Relaxed structures: ZnSnS2

In ZnSnS2, every S atom was replaced by O, Se or Te. Each began in the structure of ZnSnS2, and the atoms and the lattice relaxed within its symmetry.

ZnSnO2 (P-6m2), unstable to distortion according to a learned potential, relaxed in rev-vdW-DF2 (VASP):
{"group": "P-6m2", "cell": {"a": 3.311, "c": 14.673}, "sites": [["O", "2g", 0, 0, 0.2869], ["O", "2h", "1/3", "2/3", 0.1178], ["Sn", "2i", "2/3", "1/3", 0.3582], ["Zn", "2g", 0, 0, 0.12]]}

ZnSnSe2 (P-6m2), unstable to distortion according to a learned potential, relaxed in rev-vdW-DF2 (VASP):
{"group": "P-6m2", "cell": {"a": 4.015, "c": 17.719}, "sites": [["Se", "2g", 0, 0, 0.2979], ["Se", "2h", "1/3", "2/3", 0.1087], ["Sn", "2i", "2/3", "1/3", 0.3837], ["Zn", "2g", 0, 0, 0.1385]]}

ZnSnTe2 (P-6m2), unstable to distortion according to a learned potential, relaxed in rev-vdW-DF2 (VASP):
{"group": "P-6m2", "cell": {"a": 4.298, "c": 18.977}, "sites": [["Sn", "2i", "2/3", "1/3", 0.3928], ["Te", "2g", 0, 0, 0.3065], ["Te", "2h", "1/3", "2/3", 0.1149], ["Zn", "2g", 0, 0, 0.151]]}

ZnSnSe2 (P-6m2), held on the lattice of ZnSnS2, relaxed in rev-vdW-DF2 (VASP):
{"group": "P-6m2", "cell": {"a": 3.843, "c": 17.266}, "sites": [["Se", "2g", 0, 0, 0.298], ["Se", "2h", "1/3", "2/3", 0.1002], ["Sn", "2i", "2/3", "1/3", 0.3908], ["Zn", "2g", 0, 0, 0.1454]]}
